Relaxed structures: Au2Ag

Films of Au2Ag with (001) faces were cut to different thicknesses. Each has the bulk's composition, and bare surfaces. The in-plane lattice was held at the bulk's, and all atoms relaxed.

Au2Ag (I4/mmm), relaxed in r2SCAN (our DFT code):
{"group": "I4/mmm", "cell": {"a": 2.904, "c": 12.404}, "sites": [["Ag", "2a", 0, 0, 0], ["Au", "4e", 0, 0, 0.3345]]}

Au2Ag (I4/mmm), relaxed in PBEsol (our DFT code):
{"group": "I4/mmm", "cell": {"a": 2.87, "c": 12.266}, "sites": [["Ag", "2a", 0, 0, 0], ["Au", "4e", 0, 0, 0.3343]]}

Au2Ag (I4/mmm), relaxed in BEEF-vdW (VASP):
{"group": "I4/mmm", "cell": {"a": 2.976, "c": 12.596}, "sites": [["Ag", "2a", 0, 0, 0], ["Au", "4e", 0, 0, 0.3343]]}

Au2Ag (I4/mmm), relaxed in r2SCAN+SOC (our DFT code):
{"group": "I4/mmm", "cell": {"a": 2.874, "c": 12.553}, "sites": [["Ag", "2a", 0, 0, 0], ["Au", "4e", 0, 0, 0.3343]]}

The (001) surface of Au2Ag (I4/mmm), 6.1 Å film, relaxed in r2SCAN (our DFT code):
3
Lattice="2.9037 0 0 0 2.9037 0 0 0 17.0635" pbc="T T F"
Au 0 0 6.511
Ag 1.452 1.452 8.532
Au 0 0 10.552

The (001) surface of Au2Ag (I4/mmm), 6.1 Å film, relaxed in PBEsol (our DFT code):
3
Lattice="2.87 0 0 0 2.87 0 0 0 17.0635" pbc="T T F"
Au 0 0 6.529
Ag 1.435 1.435 8.532
Au 0 0 10.534

The (001) surface of Au2Ag (I4/mmm), 6.1 Å film, relaxed in BEEF-vdW (VASP):
3
Lattice="2.9757 0 0 0 2.9757 0 0 0 17.0635" pbc="T T F"
Au 0 0 6.466
Ag 1.488 1.488 8.532
Au 0 0 10.597

The (001) surface of Au2Ag (I4/mmm), 6.1 Å film, relaxed in r2SCAN+SOC (our DFT code):
3
Lattice="2.8738 0 0 0 2.8738 0 0 0 17.0635" pbc="T T F"
Au 0 0 6.485
Ag 1.437 1.437 8.532
Au 0 0 10.579

The (001) surface of Au2Ag (I4/mmm), 12.3 Å film, relaxed in r2SCAN (our DFT code):
6
Lattice="2.9037 0 0 0 2.9037 0 0 0 23.1956" pbc="T T F"
Au 0 0 6.437
Ag 1.452 1.452 8.471
Au 0 0 10.536
Au 1.452 1.452 12.659
Ag 0 0 14.725
Au 1.452 1.452 16.759

The (001) surface of Au2Ag (I4/mmm), 12.3 Å film, relaxed in PBEsol (our DFT code):
6
Lattice="2.87 0 0 0 2.87 0 0 0 23.1956" pbc="T T F"
Au 0 0 6.489
Ag 1.435 1.435 8.503
Au 0 0 10.549
Au 1.435 1.435 12.647
Ag 0 0 14.693
Au 1.435 1.435 16.706

The (001) surface of Au2Ag (I4/mmm), 12.3 Å film, relaxed in BEEF-vdW (VASP):
6
Lattice="2.9757 0 0 0 2.9757 0 0 0 23.1956" pbc="T T F"
Au 0 0 6.351
Ag 1.488 1.488 8.431
Au 0 0 10.527
Au 1.488 1.488 12.669
Ag 0 0 14.765
Au 1.488 1.488 16.844

The (001) surface of Au2Ag (I4/mmm), 12.3 Å film, relaxed in r2SCAN+SOC (our DFT code):
6
Lattice="2.8738 0 0 0 2.8738 0 0 0 23.1956" pbc="T T F"
Au 0 0 6.385
Ag 1.437 1.437 8.441
Au 0 0 10.529
Au 1.437 1.437 12.666
Ag 0 0 14.754
Au 1.437 1.437 16.81

The (001) surface of Au2Ag (I4/mmm), 18.4 Å film, relaxed in r2SCAN (our DFT code):
9
Lattice="2.9037 0 0 0 2.9037 0 0 0 29.3277" pbc="T T F"
Au 0 0 6.422
Ag 1.452 1.452 8.447
Au 0 0 10.506
Au 1.452 1.452 12.608
Ag 0 0 14.664
Au 1.452 1.452 16.72
Au 0 0 18.822
Ag 1.452 1.452 20.88
Au 0 0 22.906

The (001) surface of Au2Ag (I4/mmm), 18.4 Å film, relaxed in PBEsol (our DFT code):
9
Lattice="2.87 0 0 0 2.87 0 0 0 29.3277" pbc="T T F"
Au 0 0 6.514
Ag 1.435 1.435 8.517
Au 0 0 10.557
Au 1.435 1.435 12.63
Ag 0 0 14.664
Au 1.435 1.435 16.698
Au 0 0 18.771
Ag 1.435 1.435 20.81
Au 0 0 22.814

The (001) surface of Au2Ag (I4/mmm), 18.4 Å film, relaxed in BEEF-vdW (VASP):
9
Lattice="2.9757 0 0 0 2.9757 0 0 0 29.3277" pbc="T T F"
Au 0 0 6.288
Ag 1.488 1.488 8.358
Au 0 0 10.449
Au 1.488 1.488 12.576
Ag 0 0 14.664
Au 1.488 1.488 16.751
Au 0 0 18.879
Ag 1.488 1.488 20.97
Au 0 0 23.04

The (001) surface of Au2Ag (I4/mmm), 18.4 Å film, relaxed in r2SCAN+SOC (our DFT code):
9
Lattice="2.8738 0 0 0 2.8738 0 0 0 29.3277" pbc="T T F"
Au 0 0 6.327
Ag 1.437 1.437 8.375
Au 0 0 10.459
Au 1.437 1.437 12.581
Ag 0 0 14.664
Au 1.437 1.437 16.747
Au 0 0 18.869
Ag 1.437 1.437 20.952
Au 0 0 23.001
